Relaxed structures: Sr2AgGa3Ge4

In Sr2AgGa3Ge4, one Ge atom in 12 (site 1 of 3) was replaced by Zn or Sb. All runs used one cell of 30 atoms, in which the atoms and the lattice relaxed.

Sr2AgGa3Ge4 (C222), relaxed in r2SCAN (doubtful: the k-mesh, or the interpolation on it, may be too coarse):
{"group": "C222", "cell": {"a": 6.474, "b": 6.577, "c": 10.194}, "sites": [["Ag", "2a", 0, 0, 0], ["Ga", "2b", 0, 0.5, 0], ["Ga", "4k", 0.25, 0.25, 0.378], ["Ge", "2c", 0, 0.5, 0.5], ["Ge", "2d", 0, 0, 0.5], ["Ge", "4k", 0.25, 0.25, 0.1332], ["Sr", "4k", 0.25, 0.25, 0.7513]]}

Sr2AgGa3Ge4 (C222), relaxed in PBEsol (doubtful: the k-mesh, or the interpolation on it, may be too coarse):
{"group": "C222", "cell": {"a": 6.439, "b": 6.516, "c": 10.122}, "sites": [["Ag", "2a", 0, 0, 0], ["Ga", "2b", 0, 0.5, 0], ["Ga", "4k", 0.25, 0.25, 0.3766], ["Ge", "2c", 0, 0.5, 0.5], ["Ge", "2d", 0, 0, 0.5], ["Ge", "4k", 0.25, 0.25, 0.1312], ["Sr", "4k", 0.25, 0.25, 0.7522]]}

Zn substituting for Ge (site 1 of 3) in Sr2AgGa3Ge4 (C222), 1 in 12, relaxed in r2SCAN (doubtful: the k-mesh, or the interpolation on it, may be too coarse):
{"group": "C222", "cell": {"a": 6.423, "b": 19.484, "c": 10.321}, "sites": [["Ag", "2b", 0, 0.5, 0], ["Ag", "4g", 0, 0.1685, 0], ["Ga", "2a", 0, 0, 0], ["Ga", "4g", 0, 0.3316, 0], ["Ga", "4k", 0.25, 0.25, 0.6178], ["Ga", "8l", 0.244, 0.0802, 0.3738], ["Ge", "2c", 0, 0.5, 0.5], ["Ge", "4h", 0, 0.1632, 0.5], ["Ge", "4h", 0, 0.3374, 0.5], ["Ge", "4k", 0.25, 0.25, 0.8615], ["Ge", "8l", 0.2482, 0.4154, 0.133], ["Sr", "4k", 0.25, 0.25, 0.2537], ["Sr", "8l", 0.2495, 0.0831, 0.7526], ["Zn", "2d", 0, 0, 0.5]]}

Zn substituting for Ge (site 1 of 3) in Sr2AgGa3Ge4 (C222), 1 in 12, relaxed in PBEsol (doubtful: the k-mesh, or the interpolation on it, may be too coarse):
{"group": "C222", "cell": {"a": 6.38, "b": 19.333, "c": 10.243}, "sites": [["Ag", "2b", 0, 0.5, 0], ["Ag", "4g", 0, 0.1685, 0], ["Ga", "2a", 0, 0, 0], ["Ga", "4g", 0, 0.3313, 0], ["Ga", "4k", 0.25, 0.25, 0.6185], ["Ga", "8l", 0.2432, 0.08, 0.373], ["Ge", "2c", 0, 0.5, 0.5], ["Ge", "4h", 0, 0.1636, 0.5], ["Ge", "4h", 0, 0.3377, 0.5], ["Ge", "4k", 0.25, 0.25, 0.8628], ["Ge", "8l", 0.2482, 0.4154, 0.1313], ["Sr", "4k", 0.25, 0.25, 0.2531], ["Sr", "8l", 0.2496, 0.0832, 0.7531], ["Zn", "2d", 0, 0, 0.5]]}

Sb substituting for Ge (site 1 of 3) in Sr2AgGa3Ge4 (C222), 1 in 12, relaxed in r2SCAN (doubtful: the k-mesh, or the interpolation on it, may be too coarse):
{"group": "C222", "cell": {"a": 6.69, "b": 19.61, "c": 10.127}, "sites": [["Ag", "2a", 0, 0, 0], ["Ag", "4g", 0, 0.3335, 0], ["Ga", "2b", 0, 0.5, 0], ["Ga", "4g", 0, 0.1673, 0], ["Ga", "4k", 0.25, 0.25, 0.3752], ["Ga", "8l", 0.2289, 0.0893, 0.6235], ["Ge", "2d", 0, 0, 0.5], ["Ge", "4h", 0, 0.1738, 0.5], ["Ge", "4h", 0, 0.3345, 0.5], ["Ge", "4k", 0.25, 0.25, 0.1301], ["Ge", "8l", 0.2473, 0.0843, 0.8696], ["Sb", "2c", 0, 0.5, 0.5], ["Sr", "4k", 0.25, 0.25, 0.755], ["Sr", "8l", 0.2496, 0.4157, 0.2446]]}

Sb substituting for Ge (site 1 of 3) in Sr2AgGa3Ge4 (C222), 1 in 12, relaxed in PBEsol (doubtful: the k-mesh, or the interpolation on it, may be too coarse):
{"group": "C222", "cell": {"a": 6.636, "b": 19.491, "c": 10.046}, "sites": [["Ag", "2b", 0, 0.5, 0], ["Ag", "4g", 0, 0.1665, 0], ["Ga", "2a", 0, 0, 0], ["Ga", "4g", 0, 0.3332, 0], ["Ga", "4k", 0.25, 0.25, 0.6259], ["Ga", "8l", 0.2301, 0.4109, 0.3754], ["Ge", "2c", 0, 0.5, 0.5], ["Ge", "4h", 0, 0.1661, 0.5], ["Ge", "4h", 0, 0.3267, 0.5], ["Ge", "4k", 0.25, 0.25, 0.8721], ["Ge", "8l", 0.2487, 0.4162, 0.1285], ["Sb", "2d", 0, 0, 0.5], ["Sr", "4k", 0.25, 0.25, 0.2443], ["Sr", "8l", 0.2499, 0.0844, 0.7557]]}
